Relaxed structures: BaSr2Sn3O9

Biaxial strain was applied to BaSr2Sn3O9 in the (001) plane. Positive strain is tensile. The atoms and the rest of the lattice relaxed, so that the only stress is the imposed one.

BaSr2Sn3O9 (P4/mmm), -1.6% biaxial strain in the (001) plane, relaxed in PBEsol (VASP):
{"group": "P4/mmm", "cell": {"a": 4.019, "c": 12.364}, "sites": [["Ba", "1a", 0, 0, 0], ["O", "1c", 0.5, 0.5, 0], ["O", "2e", 0, 0.5, 0.5], ["O", "2h", 0.5, 0.5, 0.3346], ["O", "4i", 0, 0.5, 0.1718], ["Sn", "1d", 0.5, 0.5, 0.5], ["Sn", "2h", 0.5, 0.5, 0.1691], ["Sr", "2g", 0, 0, 0.3353]]}

BaSr2Sn3O9 (P4/mmm), -0.8% biaxial strain in the (001) plane, relaxed in PBEsol (VASP):
{"group": "P4/mmm", "cell": {"a": 4.052, "c": 12.305}, "sites": [["Ba", "1a", 0, 0, 0], ["O", "1c", 0.5, 0.5, 0], ["O", "2e", 0, 0.5, 0.5], ["O", "2h", 0.5, 0.5, 0.3345], ["O", "4i", 0, 0.5, 0.1717], ["Sn", "1d", 0.5, 0.5, 0.5], ["Sn", "2h", 0.5, 0.5, 0.169], ["Sr", "2g", 0, 0, 0.3353]]}

BaSr2Sn3O9 (P4/mmm), +0.8% biaxial strain in the (001) plane, relaxed in PBEsol (VASP):
{"group": "P4/mmm", "cell": {"a": 4.117, "c": 12.197}, "sites": [["Ba", "1a", 0, 0, 0], ["O", "1c", 0.5, 0.5, 0], ["O", "2e", 0, 0.5, 0.5], ["O", "2h", 0.5, 0.5, 0.3345], ["O", "4i", 0, 0.5, 0.1716], ["Sn", "1d", 0.5, 0.5, 0.5], ["Sn", "2h", 0.5, 0.5, 0.1688], ["Sr", "2g", 0, 0, 0.3352]]}

BaSr2Sn3O9 (P4/mmm), +1.6% biaxial strain in the (001) plane, relaxed in PBEsol (VASP):
{"group": "P4/mmm", "cell": {"a": 4.15, "c": 12.148}, "sites": [["Ba", "1a", 0, 0, 0], ["O", "1c", 0.5, 0.5, 0], ["O", "2e", 0, 0.5, 0.5], ["O", "2h", 0.5, 0.5, 0.3344], ["O", "4i", 0, 0.5, 0.1715], ["Sn", "1d", 0.5, 0.5, 0.5], ["Sn", "2h", 0.5, 0.5, 0.1688], ["Sr", "2g", 0, 0, 0.3352]]}

BaSr2Sn3O9 (P4/mmm), +1.6% biaxial strain in the (001) plane, other dimensions held, relaxed in PBEsol (VASP):
{"group": "P4/mmm", "cell": {"a": 4.15, "c": 12.25}, "sites": [["Ba", "1a", 0, 0, 0], ["O", "1c", 0.5, 0.5, 0], ["O", "2e", 0, 0.5, 0.5], ["O", "2h", 0.5, 0.5, 0.3345], ["O", "4i", 0, 0.5, 0.1716], ["Sn", "1d", 0.5, 0.5, 0.5], ["Sn", "2h", 0.5, 0.5, 0.1689], ["Sr", "2g", 0, 0, 0.3352]]}
